Relaxed structures: FeNi5

In FeNi5, every Ni atom was replaced by Mn or Pd. Each began in the structure of FeNi5, and the atoms and the lattice relaxed within its symmetry.

FePd5 (P4/mmm), spin-polarized, relaxed in r2SCAN:
{"group": "P4/mmm", "cell": {"a": 2.735, "c": 11.665}, "sites": [["Fe", "1a", 0, 0, 0], ["Pd", "1d", 0.5, 0.5, 0.5], ["Pd", "2g", 0, 0, 0.3284], ["Pd", "2h", 0.5, 0.5, 0.1532]]}

FeMn5 (P4/mmm), held on the lattice of FeNi5, spin-polarized, relaxed in PBEsol (doubtful):
{"group": "P4/mmm", "cell": {"a": 2.457, "c": 10.448}, "sites": [["Fe", "1a", 0, 0, 0], ["Mn", "1d", 0.5, 0.5, 0.5], ["Mn", "2g", 0, 0, 0.3331], ["Mn", "2h", 0.5, 0.5, 0.1659]]}

FeMn5 (P4/mmm), held on the lattice of FeNi5, spin-polarized, relaxed in r2SCAN (doubtful):
{"group": "P4/mmm", "cell": {"a": 2.473, "c": 10.519}, "sites": [["Fe", "1a", 0, 0, 0], ["Mn", "1d", 0.5, 0.5, 0.5], ["Mn", "2g", 0, 0, 0.34], ["Mn", "2h", 0.5, 0.5, 0.171]]}
